Relaxed structures: C6H3F3

In C6H3F3, every H atom was replaced by Cl or Br. Each began in the structure of C6H3F3, and the atoms and the lattice relaxed within its symmetry.

C6H3F3 (C2/c), relaxed in r2SCAN+D3(BJ) (VASP):
{"group": "C2/c", "cell": {"a": 7.861, "b": 10.857, "c": 6.866, "beta": 121.5}, "sites": [["C", "4e", 0, 0.0903, 0.25], ["C", "4e", 0, 0.1646, 0.75], ["C", "8f", 0.1713, 0.0254, 0.3051], ["C", "8f", 0.1739, 0.1018, 0.8049], ["F", "4e", 0, 0.2144, 0.25], ["F", "8f", 0.1633, 0.409, 0.6409], ["H", "4e", 0, 0.2641, 0.75], ["H", "8f", 0.1907, 0.3504, 0.1543]]}

C6H3F3 (C2/c), relaxed in rev-vdW-DF2 (Quantum ESPRESSO):
{"group": "C2/c", "cell": {"a": 7.895, "b": 11.066, "c": 6.934, "beta": 120.72}, "sites": [["C", "4e", 0, 0.0924, 0.25], ["C", "4e", 0, 0.1591, 0.75], ["C", "8f", 0.1701, 0.0284, 0.3022], ["C", "8f", 0.1724, 0.097, 0.802], ["F", "4e", 0, 0.2149, 0.25], ["F", "8f", 0.165, 0.4074, 0.646], ["H", "4e", 0, 0.2579, 0.75], ["H", "8f", 0.1918, 0.3555, 0.1583]]}

C6Cl3F3 (C2/c), relaxed in rev-vdW-DF2 (Quantum ESPRESSO):
{"group": "C2/c", "cell": {"a": 9.496, "b": 13.132, "c": 6.899, "beta": 120.36}, "sites": [["C", "4e", 0, 0.072, 0.75], ["C", "4e", 0, 0.1413, 0.25], ["C", "8f", 0.1415, 0.0879, 0.302], ["C", "8f", 0.1437, 0.0186, 0.8041], ["Cl", "4e", 0, 0.2029, 0.75], ["Cl", "8f", 0.1775, 0.4196, 0.1269], ["F", "4e", 0, 0.2437, 0.25], ["F", "8f", 0.2233, 0.3592, 0.6501]]}

C6Br3F3 (C2/c), relaxed in rev-vdW-DF2 (Quantum ESPRESSO):
{"group": "C2/c", "cell": {"a": 10.163, "b": 12.99, "c": 7.099, "beta": 118.8}, "sites": [["Br", "4e", 0, 0.2061, 0.75], ["Br", "8f", 0.1838, 0.4274, 0.1287], ["C", "4e", 0, 0.0604, 0.75], ["C", "4e", 0, 0.1551, 0.25], ["C", "8f", 0.1311, 0.1012, 0.2993], ["C", "8f", 0.1326, 0.0063, 0.8003], ["F", "4e", 0, 0.2589, 0.25], ["F", "8f", 0.244, 0.3446, 0.6546]]}
